Relaxed structures: KTaO3

Biaxial strain was applied to KTaO3 in the (001) plane. Positive strain is tensile. The atoms and the rest of the lattice relaxed, so that the only stress is the imposed one.

KTaO3 (Pm-3m), -2.4% biaxial strain in the (001) plane, relaxed in PBE (VASP):
{"group": "P4/mmm", "cell": {"a": 3.932, "c": 4.065}, "sites": [["K", "1d", 0.5, 0.5, 0.5], ["O", "1b", 0, 0, 0.5], ["O", "2f", 0, 0.5, 0], ["Ta", "1a", 0, 0, 0]]}

KTaO3 (Pm-3m), -1.2% biaxial strain in the (001) plane, relaxed in PBE (VASP):
{"group": "P4/mmm", "cell": {"a": 3.98, "c": 4.046}, "sites": [["K", "1d", 0.5, 0.5, 0.5], ["O", "1b", 0, 0, 0.5], ["O", "2f", 0, 0.5, 0], ["Ta", "1a", 0, 0, 0]]}

KTaO3 (Pm-3m), +1.2% biaxial strain in the (001) plane, relaxed in r2SCAN (VASP):
{"group": "P4/mmm", "cell": {"a": 4.044, "c": 3.979}, "sites": [["K", "1d", 0.5, 0.5, 0.5], ["O", "1b", 0, 0, 0.5], ["O", "2f", 0, 0.5, 0], ["Ta", "1a", 0, 0, 0]]}

KTaO3 (Pm-3m), +1.2% biaxial strain in the (001) plane, relaxed in PBEsol (GPAW):
{"group": "P4/mmm", "cell": {"a": 4.039, "c": 3.975}, "sites": [["K", "1d", 0.5, 0.5, 0.5], ["O", "1b", 0, 0, 0.5], ["O", "2f", 0, 0.5, 0], ["Ta", "1a", 0, 0, 0]]}

KTaO3 (Pm-3m), +1.2% biaxial strain in the (001) plane, relaxed in PBE (VASP):
{"group": "P4/mmm", "cell": {"a": 4.077, "c": 4.011}, "sites": [["K", "1d", 0.5, 0.5, 0.5], ["O", "1b", 0, 0, 0.5], ["O", "2f", 0, 0.5, 0], ["Ta", "1a", 0, 0, 0]]}

KTaO3 (Pm-3m), +2.4% biaxial strain in the (001) plane, relaxed in r2SCAN (VASP):
{"group": "P4/mmm", "cell": {"a": 4.092, "c": 3.963}, "sites": [["K", "1d", 0.5, 0.5, 0.5], ["O", "1b", 0, 0, 0.5], ["O", "2f", 0, 0.5, 0], ["Ta", "1a", 0, 0, 0]]}

KTaO3 (Pm-3m), +2.4% biaxial strain in the (001) plane, relaxed in PBEsol (GPAW):
{"group": "P4/mmm", "cell": {"a": 4.087, "c": 3.961}, "sites": [["K", "1d", 0.5, 0.5, 0.5], ["O", "1b", 0, 0, 0.5], ["O", "2f", 0, 0.5, 0], ["Ta", "1a", 0, 0, 0]]}

KTaO3 (Pm-3m), +2.4% biaxial strain in the (001) plane, relaxed in PBE (VASP):
{"group": "P4/mmm", "cell": {"a": 4.125, "c": 3.996}, "sites": [["K", "1d", 0.5, 0.5, 0.5], ["O", "1b", 0, 0, 0.5], ["O", "2f", 0, 0.5, 0], ["Ta", "1a", 0, 0, 0]]}

KTaO3 (Pm-3m), +2.4% biaxial strain in the (001) plane, other dimensions held, relaxed in r2SCAN (VASP):
{"group": "P4/mmm", "cell": {"a": 4.092, "c": 3.996}, "sites": [["K", "1d", 0.5, 0.5, 0.5], ["O", "1b", 0, 0, 0.5], ["O", "2f", 0, 0.5, 0], ["Ta", "1a", 0, 0, 0]]}

KTaO3 (Pm-3m), +2.4% biaxial strain in the (001) plane, other dimensions held, relaxed in PBEsol (GPAW):
{"group": "P4/mmm", "cell": {"a": 4.087, "c": 3.991}, "sites": [["K", "1d", 0.5, 0.5, 0.5], ["O", "1b", 0, 0, 0.5], ["O", "2f", 0, 0.5, 0], ["Ta", "1a", 0, 0, 0]]}

KTaO3 (Pm-3m), +2.4% biaxial strain in the (001) plane, other dimensions held, relaxed in PBE (VASP):
{"group": "P4/mmm", "cell": {"a": 4.125, "c": 4.028}, "sites": [["K", "1d", 0.5, 0.5, 0.5], ["O", "1b", 0, 0, 0.5], ["O", "2f", 0, 0.5, 0], ["Ta", "1a", 0, 0, 0]]}
